Hexagonal Mn2OTe from first principles

This crystal was built from Mn2STe (P-6m2; itself made from MnTe by substitution) by replacing S by O.

How was it computed?
We optimised the atoms and lattice with plane-wave PBE in VASP, keeping the symmetry.

Computing times, on virtual CPUs of a shared server
Method | k-points | One run
PBE (VASP) | 11×11×6 | 2.8 min on 1 CPU
HSE06 (VASP) | 6×6×3 | 14 min on 8 CPUs
One run is the wall time to compute the 4-atom cell from scratch, at fixed geometry with those k-points, plus any analysis of its bands, orbitals and charges, which differs between methods.

A machine-learned potential finds that this structure, once disturbed, distorts and gains at least 344 meV per atom. The density of states is a broadened average over interpolated bands, and can be 20% or more from the value at the Fermi level itself. The orbitals' densities at the program's own Fermi level add up to more than the PBE density of states. Two such values in three are over 10% too low, and some by half. The formation energy's elemental references include antiferromagnetic fcc Mn. The Fermi velocity is from interpolated bands, which at times puts it 10 to 20% too low. Bulk Mn2OTe was computed with one antiparallel order, which can lower its symmetry. At its relaxed geometry under PBE, the parallel order ends about 170 meV per magnetic atom higher, and no other order was tried.

Where are the atoms?
Hexagonal, P-6m2 (No. 187), with a = 3.480 Å, c = 6.299 Å
O 1c (1/3, 2/3, 0)
Mn 2i (2/3, 1/3, 0.195)
Te 1b (0, 0, 1/2)

What does the calculation predict?
Method | Formation energy (eV/atom) | Volume per atom (Å³) | Density of states at E_F (states/eV per atom) | Mean Fermi velocity (10⁵ m/s)
PBE | −0.371 | 16.52 | 0.33 | 2.5

It has no band gap in PBE, and the states at the Fermi level are mainly Mn d. In GPAW, PBE gives a formation energy of −0.302 eV/atom.